Computed properties of La10MgCd (I4/mmm)

This crystal was built from Ca5Mg (P4/mmm) by replacing 50% of the Mg by Cd in an ordered pattern, then replacing Ca by La.

How was it computed?
Structure relaxed by PBEsol in our DFT code. Relaxed separately: the hybrid HSE06 (our DFT code), the machine-learned potential MACE-MPA-0 and r2SCAN (our DFT code).

Computing times, on virtual CPUs of a shared AMD EPYC server
Method | k-points | One run
PBEsol (our DFT code) | 5×5×5 | 52 s on 1 CPU
r2SCAN (our DFT code) | 5×5×5 | 70 s on 1 CPU
v2-sregTM (VASP) | 5×5×5 | not given
HSE06 (our DFT code) | 5×5×5 | 63 s on 12 CPUs
MACE-MPA-0 | n/a | under 1 s on 1 CPU
One run is the wall time to compute the 12-atom cell from scratch, at fixed geometry with those k-points, plus any analysis of its bands, orbitals and charges, which differs between methods.

PBEsol: This metal's shear constants change too much with the k-mesh or smearing to give. HSE06 tends to make a metal's bands too wide and its moments too large, so a GGA is often nearer to measurement. The density of states is a broadened average over interpolated bands, and can be 20% or more from the value at the Fermi level itself.

Where are the atoms?
Tetragonal, I4/mmm (No. 139), with a = 5.226 Å, c = 28.317 Å
Cd 2b (0, 0, 1/2)
Mg 2a (0, 0, 0)
La 4d (0, 1/2, 1/4), 8g (0, 1/2, 0.0753), 4e (0, 0, 0.3382), 4e (0, 0, 0.1601)

What does the calculation predict?
Formation energy (eV/atom): PBEsol gives −0.057, HSE06 gives −0.079, MACE-MPA-0 gives −0.072, r2SCAN gives −0.071
Volume per atom (Å³): PBEsol gives 32.22, HSE06 gives 36.23, MACE-MPA-0 gives 34.63, r2SCAN gives 34.97
Bulk modulus (GPa): PBEsol gives 29, MACE-MPA-0 gives 28, r2SCAN gives 25
Density of states within 0.4 eV of E_F (states/eV per atom): PBEsol gives 1.36, HSE06 gives 1.18, r2SCAN gives 1.35
Highest phonon at Γ (cm⁻¹): PBEsol gives 204, MACE-MPA-0 gives 189, r2SCAN gives 194

It has no band gap in PBEsol, and the states at the Fermi level are mainly La d. It has none in HSE06 either.

What is known of its stability?
At 0 K, PBEsol finds no imaginary vibration at the zone centre.